Relaxed structures: SnSiO4

Biaxial strain was applied to SnSiO4 in the (010) plane. Positive strain is tensile. Indices refer to the conventional cell of the ordered crystal (Cmmm). On the tetragonal axes of the simpler crystal in which Si and Sn aren't told apart, (010) is of the type {110}. The atoms and the rest of the lattice relaxed, so that the only stress is the imposed one.

SnSiO4 (Cmmm), -1.2% biaxial strain in the (010) plane, relaxed in PBEsol (GPAW):
{"group": "Cmmm", "cell": {"a": 6.203, "b": 6.454, "c": 2.921}, "sites": [["O", "4g", 0.2184, 0.5, 0], ["O", "4j", 0, 0.1779, 0.5], ["Si", "2a", 0, 0, 0], ["Sn", "2c", 0, 0.5, 0.5]]}

SnSiO4 (Cmmm), +1.2% biaxial strain in the (010) plane, relaxed in PBEsol (GPAW):
{"group": "Cmmm", "cell": {"a": 6.354, "b": 6.419, "c": 2.992}, "sites": [["O", "4g", 0.2179, 0.5, 0], ["O", "4j", 0, 0.1774, 0.5], ["Si", "2a", 0, 0, 0], ["Sn", "2c", 0, 0.5, 0.5]]}

SnSiO4 (Cmmm), +2.4% biaxial strain in the (010) plane, relaxed in PBEsol (GPAW):
{"group": "Cmmm", "cell": {"a": 6.402, "b": 6.429, "c": 3.027}, "sites": [["O", "4h", 0.1772, 0, 0.5], ["O", "4i", 0, 0.2822, 0], ["Si", "2a", 0, 0, 0], ["Sn", "2c", 0, 0.5, 0.5]]}

SnSiO4 (Cmmm), +2.4% biaxial strain in the (010) plane, other dimensions held, relaxed in PBEsol (GPAW):
{"group": "Cmmm", "cell": {"a": 6.429, "b": 6.436, "c": 3.027}, "sites": [["O", "4g", 0.2175, 0.5, 0], ["O", "4j", 0, 0.1771, 0.5], ["Si", "2a", 0, 0, 0], ["Sn", "2c", 0, 0.5, 0.5]]}
